Relaxed structures: Ga2SnBi2

In Ga2SnBi2, one Bi atom in 10 was replaced by Ag or Sb. All runs used one cell of 25 atoms, in which the atoms and the lattice relaxed.

Ga2SnBi2 (I4/mmm), relaxed in LDA (CP2K):
{"group": "I4/mmm", "cell": {"a": 3.81, "c": 17.302}, "sites": [["Bi", "4e", 0, 0, 0.3951], ["Ga", "4d", 0, 0.5, 0.25], ["Sn", "2a", 0, 0, 0]]}

Ag substituting for Bi in Ga2SnBi2 (I4/mmm), 1 in 10, relaxed in PBEsol (our DFT code):
{"group": "I4", "cell": {"a": 8.566, "c": 17.096}, "sites": [["Ag", "2a", 0, 0, 0.0136], ["Bi", "2a", 0, 0, 0.7955], ["Bi", "8c", 0.0713, 0.6998, 0.2942], ["Bi", "8c", 0.1022, 0.6953, 0.5041], ["Ga", "4b", 0, 0.5, 0.1489], ["Ga", "8c", 0.1016, 0.1951, 0.142], ["Ga", "8c", 0.1027, 0.2013, 0.6519], ["Sn", "2a", 0, 0, 0.4018], ["Sn", "8c", 0.0942, 0.7196, 0.9056]]}

Ag substituting for Bi in Ga2SnBi2 (I4/mmm), 1 in 10, relaxed in LDA (CP2K):
{"group": "I4", "cell": {"a": 8.533, "c": 17.053}, "sites": [["Ag", "2a", 0, 0, 0.0195], ["Bi", "2a", 0, 0, 0.8044], ["Bi", "8c", 0.059, 0.7034, 0.2903], ["Bi", "8c", 0.1212, 0.6965, 0.5036], ["Ga", "4b", 0, 0.5, 0.1441], ["Ga", "8c", 0.0957, 0.2015, 0.6553], ["Ga", "8c", 0.1066, 0.1937, 0.1424], ["Sn", "2a", 0, 0, 0.4024], ["Sn", "8c", 0.0899, 0.7113, 0.9048]]}

Sb substituting for Bi in Ga2SnBi2 (I4/mmm), 1 in 10, relaxed in PBEsol (our DFT code):
{"group": "I4", "cell": {"a": 8.559, "c": 17.324}, "sites": [["Bi", "2a", 0, 0, 0.9925], ["Bi", "8c", 0.093, 0.7007, 0.7047], ["Bi", "8c", 0.0973, 0.6985, 0.4963], ["Ga", "4b", 0, 0.5, 0.3507], ["Ga", "8c", 0.0991, 0.1985, 0.347], ["Ga", "8c", 0.1029, 0.2005, 0.8503], ["Sb", "2a", 0, 0, 0.205], ["Sn", "2a", 0, 0, 0.5993], ["Sn", "8c", 0.0982, 0.7075, 0.1022]]}

Sb substituting for Bi in Ga2SnBi2 (I4/mmm), 1 in 10, relaxed in LDA (CP2K):
{"group": "I4", "cell": {"a": 8.527, "c": 17.161}, "sites": [["Bi", "2a", 0, 0, 0.7921], ["Bi", "8c", 0.0937, 0.7002, 0.5047], ["Bi", "8c", 0.0946, 0.6986, 0.2958], ["Ga", "4b", 0, 0.5, 0.1505], ["Ga", "8c", 0.0997, 0.1986, 0.1471], ["Ga", "8c", 0.1025, 0.2008, 0.6504], ["Sb", "2a", 0, 0, 0.0071], ["Sn", "2a", 0, 0, 0.3993], ["Sn", "8c", 0.098, 0.708, 0.9022]]}
